Computed properties of CaIn2S4 (I422)

The starting structure is that of CaIn2Te4 (I422), with Te replaced by S.

How was it computed?
VASP relaxed the cell in r2SCAN, with PBE PAW potentials (S, Ca_sv, In_d), a 450 eV cutoff, Gaussian smearing of 0.1 eV. That geometry also served for G0W0@HSE06 (VASP). A copy was also relaxed with PBEsol (VASP).

Computing times, on virtual CPUs of a shared AMD EPYC server
Method | k-points | One run
r2SCAN (VASP) | 7×7×7 | not given
r2SCAN (GPAW) | 7×7×7 | 7.6 min on 6 CPUs
PBEsol (VASP) | 7×7×7 | not given
MS2 (VASP) | 7×7×7 | not given
PBEsol0 (VASP) | 4×4×4 | not given
HSE06 (VASP) | 4×4×4 | not given
G0W0@HSE06 (VASP) | 3×3×3 | not given
evGW0@r2SCAN (VASP) | 3×3×3 | not given
RPA@r2SCAN (VASP) | n/a | not given
G0W0+BSE (VASP) | 6×6×6 | not given
One run is the wall time to compute the 7-atom cell from scratch, at fixed geometry with those k-points, plus any analysis of its bands, orbitals and charges, which differs between methods. The time of a method with +BSE in its name includes its semilocal bands and screening, but not the run whose gap it borrows. The RPA's time for a cell covers about twenty starts of its program, on the primitive cell and several k-meshes, which count as one run.

A machine-learned potential finds that this structure, once disturbed, distorts and gains at least 63 meV per atom. The G0W0@HSE06 k-mesh misses a band edge, which was reached by a step of 0.08 eV along the r2SCAN bands. The formation energy's elemental references include the S8 molecule.

What does the calculation predict?
Property | r2SCAN | G0W0@HSE06 | PBEsol
Band gap (eV) | 2.60 | 3.62 | 1.98
Formation energy (eV/atom) | −1.150 | n/a | −0.957
Volume per atom (Å³) | 24.64 | n/a | 23.62
Harmonic-mean electron mass (m_e) | 0.295 | n/a | 0.272

In r2SCAN the gap is indirect; the valence edge is mainly S p; the conduction edge is mainly S s, S p and In s. The self-consistent evGW0@r2SCAN in the program VASP gives a band gap of 3.61 eV. Excitons were added by the Bethe-Salpeter equation (G0W0+BSE, in VASP), on r2SCAN bands moved rigidly to the gap of G0W0@HSE06. The equation's k-mesh and limited bands can put its refractive index 5% off, or 10% near the absorption edge. Too narrow a borrowed gap puts the excitons too low by as much, and an index too high. In G0W0+BSE, the mean refractive index at 589 nm is 2.51.

What is known of its stability?
At 0 K, the machine-learned potential MACE-MPA-0 finds it unstable, with imaginary vibration at the zone centre (down to 42i cm⁻¹). The RPA's numerical error is about 5 meV per atom in a crystal with a clear gap and 15 in one without, or at times three times that, so it doesn't resolve smaller differences. In RPA@r2SCAN (VASP), at the r2SCAN geometry, this crystal's formation energy from the elements is −1.211 eV/atom.

Where are the atoms?
data_CaIn2S4
_symmetry_space_group_name_H-M 'I422'
_symmetry_Int_Tables_number 97
_cell_length_a 7.31
_cell_length_b 7.31
_cell_length_c 6.455
_cell_angle_alpha 90
_cell_angle_beta 90
_cell_angle_gamma 90
loop_
_atom_site_label
_atom_site_fract_x
_atom_site_fract_y
_atom_site_fract_z
S1 0.3177 0.1823 0.25
Ca1 0 0 0.5
In1 0 0.5 0